Crystal record: Li2CuTeS3I (Cm)

This crystal was built from Cu3TeS3Cl (R3m) by replacing 66.7% of the Cu by Ag in an ordered pattern, then replacing Cl by I, then replacing Ag by Li.

PBE: plane-wave DFT (VASP), gave the structure
PBE0: hybrid DFT (PySCF), at the PBE geometry
PET-MAD-S 1.6: machine-learned potential, relaxed for itself

Computing times, on virtual CPUs of a shared server
Method | k-points | One run
PBE (VASP) | 4×4×4 | not given
rSCAN (GPAW) | 4×4×4 | 2.2 min on 2 CPUs
PBE0 (PySCF) | 2×2×2 | not given
PET-MAD-S 1.6 | n/a | under 1 s on 1 CPU
One run is the wall time to compute the 8-atom cell from scratch, at fixed geometry with those k-points, plus any analysis of its bands, orbitals and charges, which differs between methods.

The PBE0 k-mesh misses a band edge, which was reached by a step of 0.56 eV along the PBE bands. Spin-orbit coupling is left out of the properties listed below, though the crystal holds I and Te. The formation energy's elemental references include the I2 molecule and the S8 molecule.

The crystal is monoclinic (Cm). Its primitive cell in fractional coordinates:
a, b, c = 5.807, 5.807, 5.831 Å; α, β, γ = 87°, 87°, 81.81°
S 0.0252 0.0252 0.5687
S 0.5345 0.0204 0.0104
S 0.0204 0.5345 0.0104
I 0.4118 0.4118 0.4363
Li 0.2358 0.8077 0.2206
Li 0.8077 0.2358 0.2206
Cu 0.2262 0.2262 0.8234
Te 0.7657 0.7657 0.737

At 0 K, PBE finds no imaginary vibration at the zone centre.

Property | Method and value
Band gap (eV) | PBE gives 1.18, PBE0 gives 2.76
Formation energy (eV/atom) | PBE gives −0.577, PET-MAD-S 1.6 gives −0.697
Volume per atom (Å³) | PBE gives 24.27, PET-MAD-S 1.6 gives 23.73
Bulk modulus (GPa) | PET-MAD-S 1.6 gives 29
Shear modulus (GPa) | PET-MAD-S 1.6 gives 10

In PBE the gap is indirect; the valence edge is mainly Cu d and S p. Local-orbital PBE+D3 in the program CP2K has no result, as it relaxes the crystal to another structure.